Relaxed structures: Ba2BiTaO6

In Ba2BiTaO6, one Bi atom in 7 was replaced by As or Cd. All runs used one cell of 70 atoms, in which the atoms and the lattice relaxed.

Ba2BiTaO6 (R-3), relaxed in r2SCAN+SOC:
{"group": "R-3", "cell": {"a": 6.097, "c": 14.712}, "sites": [["Ba", "6c", 0, 0, 0.2512], ["Bi", "3a", 0, 0, 0], ["O", "18f", 0.0305, 0.5693, 0.2445], ["Ta", "3b", 0, 0, 0.5]]}

Ba2BiTaO6 (R-3), relaxed in revPBE0:
{"group": "R-3", "cell": {"a": 6.105, "c": 14.785}, "sites": [["Ba", "6c", 0, 0, 0.2513], ["Bi", "3a", 0, 0, 0], ["O", "18f", 0.03, 0.5679, 0.2444], ["Ta", "3b", 0, 0, 0.5]]}

As substituting for Bi in Ba2BiTaO6 (R-3), 1 in 7, relaxed in r2SCAN (doubtful: the cells may differ in a second way, such as a distortion that only some of them made, so their differences needn't come from the stated change):
70
Lattice="-3.0254 8.7633 -4.9029 6.1298 7.073 4.9658 9.1004 -1.738 -4.8916" pbc="T T T"
O 7.692 4.436 -6.288
O 8.848 6.979 -6.27
O 4.951 9.447 -6.263
O 7.7 10.179 -6.242
O 4.559 4.682 -6.062
O 2.725 6.79 -6.12
Ba 6.099 6.975 -6.133
Bi 6.061 3.477 -4.98
Bi 3.05 8.767 -4.927
Bi 9.141 8.775 -4.817
As -2.55 9.02 -4.724
O 7.741 2.05 -3.817
O 4.16 2.596 -3.757
O 10.39 2.722 -3.757
Ba 6.255 -0.107 -3.732
Ba 3.014 5.235 -3.735
Ba 9.062 5.272 -3.668
O 0.058 5.558 -3.695
O -1.6 7.863 -3.706
O 7.261 7.999 -3.734
O 1.242 8.104 -3.659
Ba 6.106 10.519 -3.688
O 3.208 10.698 -3.695
Ba 12.181 10.75 -3.687
O 9.606 -0.078 -3.56
Ba 0.164 10.622 -3.554
O 10.393 7.492 -3.492
O 10.359 13.235 -3.457
O 6.269 5.356 -3.415
O 4.468 7.51 -3.36
O 9.397 10.6 -3.363
O 7.574 12.778 -3.424
Ta 0.035 7.085 -2.47
Ta 3.072 1.752 -2.443
Ta 9.163 1.824 -2.445
Ta 6.104 7.022 -2.384
Ta 12.162 7.164 -2.431
Ta 3.144 12.305 -2.416
Ta 9.125 12.295 -2.349
O 8.733 3.433 -1.541
O 11.865 8.928 -1.526
O 4.773 11.642 -1.503
O 4.66 1.047 -1.442
O 1.45 6.455 -1.384
O 7.804 6.525 -1.375
O 13.742 6.812 -1.449
O 5.993 8.78 -1.377
O 3.024 3.335 -1.302
O 1.946 11.252 -1.252
O 3.022 13.849 -1.31
Ba 0.109 3.562 -1.201
Ba 6.055 3.563 -1.151
Ba 3.085 8.785 -1.236
Ba 9.15 8.82 -1.206
Ba 6.13 14.07 -1.151
Ba 12.395 3.689 -1.049
O 5.079 6.136 -0.966
O 11.031 6.25 -1.014
O 7.912 11.235 -1.048
O 1.847 0.779 -0.917
Bi 9.121 5.383 0.042
Bi 6.082 10.526 0.014
Bi 3.134 5.322 0.13
O 3.995 9.824 1.004
O 7.278 4.526 1.14
O 4.501 4.213 1.461
Ba 6.115 7.034 1.512
O 3.212 7.108 1.515
O 9.106 7.054 1.531
O 7.525 9.35 1.651

Cd substituting for Bi in Ba2BiTaO6 (R-3), 1 in 7, relaxed in r2SCAN:
{"group": "R-3", "cell": {"a": 16.042, "c": 14.69}, "sites": [["Ba", "6c", 0, 0, 0.2461], ["Ba", "18f", 0.0471, 0.8155, 0.9188], ["Ba", "18f", 0.0477, 0.8101, 0.4157], ["Bi", "18f", 0.0471, 0.8071, 0.6648], ["Cd", "3a", 0, 0, 0], ["O", "18f", 0.0122, 0.8877, 0.0891], ["O", "18f", 0.0193, 0.4978, 0.7587], ["O", "18f", 0.0204, 0.3023, 0.9185], ["O", "18f", 0.0246, 0.424, 0.0916], ["O", "18f", 0.0421, 0.926, 0.5778], ["O", "18f", 0.0699, 0.2376, 0.7604], ["O", "18f", 0.0787, 0.1977, 0.2485], ["Ta", "3b", 0, 0, 0.5], ["Ta", "18f", 0.0471, 0.8097, 0.1656]]}

Cd substituting for Bi in Ba2BiTaO6 (R-3), 1 in 7, relaxed in PBEsol:
{"group": "R-3", "cell": {"a": 15.974, "c": 14.572}, "sites": [["Ba", "6c", 0, 0, 0.2456], ["Ba", "18f", 0.0472, 0.231, 0.9198], ["Ba", "18f", 0.048, 0.2378, 0.4159], ["Bi", "18f", 0.0474, 0.2397, 0.6655], ["Cd", "3a", 0, 0, 0], ["O", "18f", 0.0099, 0.1236, 0.0888], ["O", "18f", 0.0179, 0.7155, 0.9193], ["O", "18f", 0.0217, 0.5249, 0.7592], ["O", "18f", 0.0249, 0.598, 0.0911], ["O", "18f", 0.0455, 0.1171, 0.5781], ["O", "18f", 0.0716, 0.8307, 0.7602], ["O", "18f", 0.0778, 0.8837, 0.2498], ["Ta", "3b", 0, 0, 0.5], ["Ta", "18f", 0.0472, 0.2376, 0.1659]]}

Cd substituting for Bi in Ba2BiTaO6 (R-3), 1 in 7, relaxed in r2SCAN+SOC:
{"group": "R-3", "cell": {"a": 16.055, "c": 14.689}, "sites": [["Ba", "6c", 0, 0, 0.248], ["Ba", "18f", 0.0471, 0.8109, 0.4155], ["Ba", "18f", 0.0474, 0.8165, 0.918], ["Bi", "18f", 0.0466, 0.8049, 0.6637], ["Cd", "3a", 0, 0, 0], ["O", "18f", 0.0143, 0.8887, 0.0888], ["O", "18f", 0.0167, 0.3002, 0.9221], ["O", "18f", 0.0181, 0.4951, 0.7602], ["O", "18f", 0.0266, 0.4244, 0.0929], ["O", "18f", 0.041, 0.9253, 0.5779], ["O", "18f", 0.0701, 0.2401, 0.7634], ["O", "18f", 0.081, 0.1984, 0.2497], ["Ta", "3b", 0, 0, 0.5], ["Ta", "18f", 0.0473, 0.8097, 0.1653]]}

Cd substituting for Bi in Ba2BiTaO6 (R-3), 1 in 7, relaxed in HSE06:
{"group": "R-3", "cell": {"a": 16.013, "c": 14.673}, "sites": [["Ba", "6c", 0, 0, 0.2476], ["Ba", "18f", 0.0471, 0.231, 0.9187], ["Ba", "18f", 0.0476, 0.2369, 0.4158], ["Bi", "18f", 0.0468, 0.2412, 0.6639], ["Cd", "3a", 0, 0, 0], ["O", "18f", 0.0132, 0.1254, 0.089], ["O", "18f", 0.0176, 0.7164, 0.9213], ["O", "18f", 0.0185, 0.523, 0.7597], ["O", "18f", 0.0266, 0.602, 0.0927], ["O", "18f", 0.0424, 0.1162, 0.5778], ["O", "18f", 0.0705, 0.8304, 0.7626], ["O", "18f", 0.0804, 0.8824, 0.2496], ["Ta", "3b", 0, 0, 0.5], ["Ta", "18f", 0.0471, 0.2377, 0.1656]]}
